CsYHf2O6 (P4/mmm)

This crystal was derived from CsLaTi2O6 (P4/mmm; itself made from BaTiO3 by substitution) by replacing La by Nd, then replacing Nd by Y, then replacing Ti by Hf.

How was it computed?
Structure relaxed by PBE in the program VASP. Relaxed separately: the machine-learned potential PET-OMat-S.

Computing times, on virtual CPUs of a shared server
Method | k-points | One run
PBE (VASP) | 8×8×4 | 3.2 min on 2 CPUs
MS2 (VASP) | 8×8×4 | 5.5 min on 6 CPUs
PET-OMat-S | n/a | under 1 s on 1 CPU
One run is the wall time to compute the 10-atom cell from scratch, at fixed geometry with those k-points, plus any analysis of its bands, orbitals and charges, which differs between methods.

A machine-learned potential finds that this structure, once disturbed, distorts and gains at least 61 meV per atom.

What does the calculation predict?
Property | PBE | PET-OMat-S
Band gap (eV) | 2.92 | n/a
Formation energy (eV/atom) | −3.117 | n/a
Volume per atom (Å³) | 14.13 | 14.12
Bulk modulus (GPa) | n/a | 161
Harmonic-mean electron mass (m_e) | 0.520 | n/a

In PBE the gap is indirect; the valence edge is mainly O p; the conduction edge is mainly Hf d and Y d.

What is known of its stability?
At 0 K, PET-OMat-S finds it unstable, with imaginary vibration at the zone centre (down to 151i cm⁻¹).

Where are the atoms?
data_CsYHf2O6
_symmetry_space_group_name_H-M 'P4/mmm'
_symmetry_Int_Tables_number 123
_cell_length_a 4.135
_cell_length_b 4.135
_cell_length_c 8.265
_cell_angle_alpha 90
_cell_angle_beta 90
_cell_angle_gamma 90
loop_
_atom_site_label
_atom_site_fract_x
_atom_site_fract_y
_atom_site_fract_z
O1 0 0 0
O2 0 0.5 0.2951
O3 0 0 0.5
Hf1 0 0 0.2553
Cs1 0.5 0.5 0
Y1 0.5 0.5 0.5